Relaxed structures: CdZnSSe

Hydrostatic pressure was applied to CdZnSSe. The atoms and the lattice relaxed at each pressure.

CdZnSSe (P3m1), relaxed in PBE+D3(BJ) (VASP):
{"group": "P3m1", "cell": {"a": 4.027, "c": 6.772}, "sites": [["Cd", "1a", 0, 0, 0.9806], ["S", "1a", 0, 0, 0.6083], ["Se", "1c", "2/3", "1/3", 0.15], ["Zn", "1c", "2/3", "1/3", 0.5111]]}

CdZnSSe (P3m1), relaxed in LDA (CP2K):
{"group": "P3m1", "cell": {"a": 3.975, "c": 6.688}, "sites": [["Cd", "1a", 0, 0, 0.9815], ["S", "1a", 0, 0, 0.6075], ["Se", "1c", "2/3", "1/3", 0.1499], ["Zn", "1c", "2/3", "1/3", 0.5112]]}

CdZnSSe (P3m1), at 2 GPa, relaxed in PBEsol (GPAW):
{"group": "P3m1", "cell": {"a": 3.962, "c": 6.669}, "sites": [["Cd", "1a", 0, 0, 0.9799], ["S", "1a", 0, 0, 0.6084], ["Se", "1c", "2/3", "1/3", 0.15], ["Zn", "1c", "2/3", "1/3", 0.5117]]}

CdZnSSe (P3m1), at 2 GPa, relaxed in LDA (CP2K):
{"group": "P3m1", "cell": {"a": 3.931, "c": 6.643}, "sites": [["Cd", "1a", 0, 0, 0.98], ["S", "1a", 0, 0, 0.6072], ["Se", "1c", "2/3", "1/3", 0.1511], ["Zn", "1c", "2/3", "1/3", 0.5118]]}

CdZnSSe (P3m1), at 4 GPa, relaxed in PBEsol (GPAW):
{"group": "P3m1", "cell": {"a": 3.919, "c": 6.63}, "sites": [["Cd", "1a", 0, 0, 0.9784], ["S", "1a", 0, 0, 0.6081], ["Se", "1c", "2/3", "1/3", 0.1513], ["Zn", "1c", "2/3", "1/3", 0.5122]]}

CdZnSSe (P3m1), at 4 GPa, relaxed in LDA (CP2K):
{"group": "P3m1", "cell": {"a": 3.892, "c": 6.605}, "sites": [["Cd", "1a", 0, 0, 0.9786], ["S", "1a", 0, 0, 0.607], ["Se", "1c", "2/3", "1/3", 0.1523], ["Zn", "1c", "2/3", "1/3", 0.5121]]}

CdZnSSe (P3m1), at 6 GPa, relaxed in PBEsol (GPAW):
{"group": "P3m1", "cell": {"a": 3.881, "c": 6.596}, "sites": [["Cd", "1a", 0, 0, 0.977], ["S", "1a", 0, 0, 0.6079], ["Se", "1c", "2/3", "1/3", 0.1526], ["Zn", "1c", "2/3", "1/3", 0.5125]]}

CdZnSSe (P3m1), at 6 GPa, relaxed in PBE+D3(BJ) (VASP):
{"group": "P3m1", "cell": {"a": 3.892, "c": 6.649}, "sites": [["Cd", "1a", 0, 0, 0.976], ["S", "1a", 0, 0, 0.6075], ["Se", "1c", "2/3", "1/3", 0.154], ["Zn", "1c", "2/3", "1/3", 0.5125]]}

CdZnSSe (P3m1), at 6 GPa, relaxed in r2SCAN (GPAW):
{"group": "P3m1", "cell": {"a": 3.903, "c": 6.648}, "sites": [["Cd", "1a", 0, 0, 0.9774], ["S", "1a", 0, 0, 0.6078], ["Se", "1c", "2/3", "1/3", 0.1534], ["Zn", "1c", "2/3", "1/3", 0.5115]]}

CdZnSSe (P3m1), at 6 GPa, relaxed in LDA (CP2K):
{"group": "P3m1", "cell": {"a": 3.857, "c": 6.572}, "sites": [["Cd", "1a", 0, 0, 0.9773], ["S", "1a", 0, 0, 0.6069], ["Se", "1c", "2/3", "1/3", 0.1534], ["Zn", "1c", "2/3", "1/3", 0.5125]]}
